Crystal record: AlIn3Ga2Te4S4 (Pm)

AlIn3Ga2Te4S4 was derived from In2GaTe2S2 (Pm; itself made from In2GaS4 by substitution) by replacing 25% of the In by Al in an ordered pattern.

How was it computed?
The DFT code relaxed the cell in PBE, with the DFT code's soft PAW datasets, plane waves to 420 eV, Gaussian smearing of 0.1 eV. A copy was also relaxed with the machine-learned potential PET-OMat-S.

Computing times, on virtual CPUs of a shared Intel Xeon (Granite Rapids) server
Method | k-points | One run
PBE | 5×8×3 | 3.2 min on 2 CPUs
r2SCAN | 5×8×3 | 9.9 min on 1 CPU
PET-OMat-S | n/a | under 1 s on 1 CPU
One run is the wall time to compute the 14-atom cell from scratch, at fixed geometry with those k-points, plus any analysis of its bands, orbitals and charges, which differs between methods.

An atom moved by 1.0 Å as the cell relaxed, so its bonds may not be those that it was built with. The density of states is a broadened average over interpolated bands, and can be 20% or more from the value at the Fermi level itself. The formation energy's elemental references include the S8 molecule.

Where are the atoms?
data_AlIn3Ga2Te4S4
_symmetry_space_group_name_H-M 'Pm'
_symmetry_Int_Tables_number 6
_cell_length_a 6.941
_cell_length_b 4.125
_cell_length_c 13.628
_cell_angle_alpha 90
_cell_angle_beta 93.22
_cell_angle_gamma 90
loop_
_atom_site_label
_atom_site_fract_x
_atom_site_fract_y
_atom_site_fract_z
S1 0.9712 0 0.6529
S2 0.5059 0.5 0.0754
S3 0.8778 0.5 0.8915
S4 0.5305 0.5 0.6513
Ga1 0.335 0 0.654
Ga2 0.8455 0.5 0.7222
Al1 0.204 0.5 0.979
In1 0.002 0 0.3169
In2 0.6808 0 0.9906
In3 0.3845 0.5 0.2757
Te1 0.0495 0 0.1007
Te2 0.3368 0 0.8635
Te3 0.3377 0 0.4469
Te4 0.772 0.5 0.3794

What does the calculation predict?
Formation energy (eV/atom): PBE gives −0.367, PET-OMat-S gives −0.372
Volume per atom (Å³): PBE gives 27.82, PET-OMat-S gives 27.80
Bulk modulus (GPa): PET-OMat-S gives 35
Density of states within 0.4 eV of E_F (states/eV per atom): PBE gives 0.19

It has no band gap in PBE.

What is known of its stability?
At 0 K, PET-OMat-S finds no imaginary vibration in a supercell of 56 atoms.